Relaxed structures: In4Ga2Se5S

One point defect at a time was put into a sheet of In4Ga2Se5S: Ga-on-In antisite (site 2 of 4); Se vacancy (site 4 of 5). The perfect cell has 36 atoms. Its lattice was held, and the atoms relaxed.

A sheet of In4Ga2Se5S, relaxed in PBEsol (VASP):
36
Lattice="2.1934 -11.4222 0 8.8135 7.6141 0 0 0 18.3174" pbc="T T F"
Se 9.486 -2.126 6.489
Se 8.755 1.681 6.489
Se 8.024 5.489 6.489
Se 3.77 -7.172 6.666
Se 6.525 -4.669 6.679
Se 3.039 -3.364 6.666
Se 5.794 -0.861 6.679
Se 2.307 0.443 6.666
Se 5.063 2.946 6.679
Ga 4.412 -5.075 7.82
In 10.986 -3.812 7.819
Ga 3.681 -1.267 7.82
In 10.255 -0.005 7.819
Ga 2.949 2.54 7.82
In 9.524 3.803 7.819
In 7.344 -2.538 7.993
In 6.613 1.27 7.993
In 5.881 5.077 7.993
In 5.125 -8.885 10.435
In 4.394 -5.078 10.435
In 3.663 -1.27 10.435
In 10.923 -3.824 10.579
Ga 7.411 -2.525 10.608
In 10.192 -0.017 10.579
Ga 6.68 1.283 10.608
In 9.461 3.791 10.579
Ga 5.949 5.09 10.608
Se 6.702 -4.635 11.697
S 9.414 -2.14 11.717
Se 5.971 -0.827 11.697
S 8.683 1.667 11.717
Se 5.239 2.98 11.697
S 7.952 5.475 11.717
Se 3.656 -7.194 11.829
Se 2.924 -3.386 11.829
Se 2.193 0.421 11.829

A neutral Ga-on-In antisite (site 2 of 4) in a sheet of In4Ga2Se5S, 36-atom cell, relaxed in PBEsol (VASP):
36
Lattice="2.1934 -11.4222 0 8.8135 7.6141 0 0 0 18.3174" pbc="T T F"
Se 9.496 -2.129 6.469
Se 8.032 5.495 6.469
Se 8.631 1.657 6.616
Se 3.781 -7.172 6.662
Se 6.526 -4.669 6.673
Se 3.049 -3.36 6.662
Se 2.311 0.444 6.659
Se 5.828 -0.761 6.79
Se 5.132 2.866 6.79
Ga 4.415 -5.074 7.824
In 10.99 -3.811 7.815
Ga 3.67 -1.257 7.841
In 10.259 -0.023 7.822
Ga 2.944 2.527 7.841
In 9.521 3.821 7.822
In 7.369 -2.54 7.992
Ga 6.591 1.266 7.976
In 5.904 5.089 7.992
In 5.105 -8.887 10.449
In 4.394 -5.078 10.44
In 3.644 -1.277 10.449
Ga 6.672 1.281 10.44
In 10.92 -3.825 10.581
Ga 7.42 -2.535 10.602
In 10.203 -0.03 10.578
In 9.466 3.808 10.578
Ga 5.953 5.103 10.602
Se 5.982 -0.798 11.623
S 8.646 1.66 11.625
Se 5.261 2.957 11.623
Se 6.701 -4.635 11.701
S 9.415 -2.143 11.726
S 7.951 5.478 11.726
Se 3.652 -7.186 11.845
Se 2.924 -3.394 11.845
Se 2.183 0.419 11.845

A neutral Se vacancy (site 4 of 5) in a sheet of In4Ga2Se5S, 36-atom cell, relaxed in PBEsol (VASP):
35
Lattice="2.1934 -11.4222 0 8.8135 7.6141 0 0 0 18.3174" pbc="T T F"
Se 9.491 -1.972 6.534
Se 8.086 5.347 6.534
Se 6.552 -4.663 6.638
Se 2.299 0.442 6.633
Se 3.698 -7.15 6.701
Se 2.98 -3.411 6.701
Se 5.823 -0.809 6.717
Se 5.109 2.909 6.717
Ga 5.115 -8.89 7.809
Ga 4.442 -5.069 7.801
In 10.97 -3.815 7.768
Ga 3.652 -1.27 7.809
In 10.04 0.337 7.794
In 9.451 3.406 7.794
In 7.354 -2.541 7.982
In 5.89 5.084 7.982
In 6.74 1.294 8.062
In 5.11 -8.887 10.42
In 4.426 -5.072 10.415
In 3.648 -1.274 10.42
In 10.914 -3.826 10.536
Ga 7.424 -2.544 10.593
In 10.174 0.024 10.572
In 9.46 3.746 10.572
Ga 5.954 5.113 10.593
Ga 6.761 1.298 10.717
Se 6.715 -4.632 11.713
S 9.425 -2.134 11.687
Se 5.972 -0.836 11.664
Se 5.238 2.989 11.664
S 7.964 5.474 11.687
Se 3.665 -7.183 11.808
Se 2.938 -3.393 11.808
Se 2.178 0.418 11.805
S 8.713 1.673 11.861
